Relaxed structures: PtNi3

Films of PtNi3 with (111) faces were cut to different thicknesses. Each has the bulk's composition, and bare surfaces. The in-plane lattice was held at the bulk's, and all atoms relaxed.

The (111) surface of PtNi3 (Pm-3m), 4.2 Å film, spin-polarized, relaxed in PBEsol (VASP):
8
Lattice="5.0901 0 0 -2.545 4.4081 0 0 0 15.0788" pbc="T T F"
Ni 0 1.436 6.541
Pt 2.545 1.469 6.496
Ni -1.301 3.69 6.541
Ni 1.301 3.69 6.541
Ni 1.244 0.718 8.538
Ni 3.847 0.718 8.538
Ni 2.545 2.972 8.538
Pt 0 2.939 8.583

The (111) surface of PtNi3 (Pm-3m), 4.2 Å film, spin-polarized, relaxed in LDA (our DFT code):
8
Lattice="5.0396 0 0 -2.5198 4.3644 0 0 0 15.0788" pbc="T T F"
Pt 2.52 1.455 6.503
Ni 0 1.42 6.553
Ni -1.29 3.654 6.553
Ni 1.29 3.654 6.553
Ni 1.23 0.71 8.526
Ni 3.809 0.71 8.526
Ni 2.52 2.944 8.526
Pt 0 2.91 8.576

The (111) surface of PtNi3 (Pm-3m), 4.2 Å film, spin-polarized, relaxed in r2SCAN (our DFT code):
8
Lattice="5.1234 0 0 -2.5617 4.437 0 0 0 15.0788" pbc="T T F"
Pt 2.562 1.479 6.489
Ni 0 1.425 6.553
Ni -1.327 3.724 6.553
Ni 1.327 3.724 6.553
Ni 1.234 0.713 8.526
Ni 3.889 0.713 8.526
Ni 2.562 3.012 8.526
Pt 0 2.958 8.59

The (111) surface of PtNi3 (Pm-3m), 6.2 Å film, spin-polarized, relaxed in PBEsol (VASP):
12
Lattice="5.0901 0 0 -2.545 4.4081 0 0 0 17.1577" pbc="T T F"
Ni 0 1.435 6.545
Pt 2.545 1.469 6.503
Ni -1.302 3.69 6.545
Ni 1.302 3.69 6.545
Ni 1.273 0.735 8.579
Ni 3.818 0.735 8.579
Pt 0 2.939 8.579
Ni 2.545 2.939 8.579
Ni 2.545 0.034 10.612
Ni 1.302 2.187 10.612
Ni 3.788 2.187 10.612
Pt 0 0 10.655

The (111) surface of PtNi3 (Pm-3m), 6.2 Å film, spin-polarized, relaxed in LDA (our DFT code):
12
Lattice="5.0396 0 0 -2.5198 4.3644 0 0 0 17.1577" pbc="T T F"
Pt 2.52 1.455 6.519
Ni 0 1.417 6.565
Ni -1.293 3.656 6.565
Ni 1.293 3.656 6.565
Ni 1.26 0.727 8.579
Ni 3.78 0.727 8.579
Pt 0 2.91 8.579
Ni 2.52 2.91 8.579
Pt 0 0 10.639
Ni 2.52 0.038 10.592
Ni 1.293 2.163 10.592
Ni 3.747 2.163 10.592

The (111) surface of PtNi3 (Pm-3m), 6.2 Å film, spin-polarized, relaxed in r2SCAN (our DFT code):
12
Lattice="5.1234 0 0 -2.5617 4.437 0 0 0 17.1577" pbc="T T F"
Ni 0 1.441 6.521
Pt 2.562 1.479 6.5
Ni -1.314 3.716 6.521
Ni 1.314 3.716 6.521
Ni 1.281 0.74 8.579
Ni 3.843 0.74 8.579
Pt 0 2.958 8.579
Ni 2.562 2.958 8.579
Ni 2.562 0.038 10.637
Ni 1.314 2.2 10.637
Ni 3.81 2.2 10.637
Pt 0 0 10.658

The (111) surface of PtNi3 (Pm-3m), 8.3 Å film, spin-polarized, relaxed in PBEsol (VASP):
16
Lattice="5.0901 0 0 -2.545 4.4081 0 0 0 19.2365" pbc="T T F"
Pt 2.545 1.469 6.491
Ni 0 1.436 6.554
Ni -1.302 3.69 6.554
Ni 1.302 3.69 6.554
Ni 1.279 0.738 8.584
Ni 3.811 0.738 8.584
Pt 0 2.939 8.595
Ni 2.545 2.932 8.584
Pt 0 0 10.642
Ni 2.545 0.007 10.652
Ni 1.279 2.201 10.652
Ni 3.811 2.201 10.652
Ni 0 1.503 12.682
Pt 2.545 1.469 12.746
Ni -1.243 3.657 12.682
Ni 1.243 3.657 12.682

The (111) surface of PtNi3 (Pm-3m), 8.3 Å film, spin-polarized, relaxed in LDA (our DFT code):
16
Lattice="5.0396 0 0 -2.5198 4.3644 0 0 0 19.2365" pbc="T T F"
Pt 2.52 1.455 6.519
Ni 0 1.418 6.587
Ni -1.292 3.656 6.587
Ni 1.292 3.656 6.587
Ni 1.267 0.731 8.595
Ni 3.773 0.731 8.595
Pt 0 2.91 8.602
Ni 2.52 2.901 8.595
Pt 0 0 10.634
Ni 2.52 0.008 10.642
Ni 1.267 2.178 10.642
Ni 3.773 2.178 10.642
Ni 0 1.492 12.65
Ni -1.228 3.618 12.65
Ni 1.228 3.618 12.65
Pt 2.52 1.455 12.717

The (111) surface of PtNi3 (Pm-3m), 8.3 Å film, spin-polarized, relaxed in r2SCAN (our DFT code):
16
Lattice="5.1234 0 0 -2.5617 4.437 0 0 0 19.2365" pbc="T T F"
Ni 0 1.437 6.522
Pt 2.562 1.479 6.463
Ni -1.317 3.718 6.522
Ni 1.317 3.718 6.522
Ni 1.288 0.744 8.556
Ni 3.835 0.744 8.556
Ni 2.562 2.95 8.556
Pt 0 2.958 8.625
Pt 0 0 10.611
Ni 2.562 0.008 10.681
Ni 1.288 2.214 10.681
Ni 3.835 2.214 10.681
Ni 0 1.521 12.715
Ni -1.245 3.677 12.715
Ni 1.245 3.677 12.715
Pt 2.562 1.479 12.774
